Relaxed structures: PbSnO2

In PbSnO2, every Pb atom was replaced by Ca or Sr. Each began in the structure of PbSnO2, and the atoms and the lattice relaxed within its symmetry.

SrSnO2 (P4mm), relaxed in PBE+D3(BJ) (VASP):
{"group": "P4mm", "cell": {"a": 4.196, "c": 3.823}, "sites": [["O", "2c", 0, 0.5, 0.0419], ["Sn", "1a", 0, 0, 0.2295], ["Sr", "1b", 0.5, 0.5, 0.6867]]}

CaSnO2 (P4mm), held on the lattice of PbSnO2, relaxed in PBE+D3(BJ) (VASP):
{"group": "P4mm", "cell": {"a": 3.919, "c": 4.858}, "sites": [["Ca", "1b", 0.5, 0.5, 0.7778], ["O", "2c", 0, 0.5, 0.0066], ["Sn", "1a", 0, 0, 0.209]]}
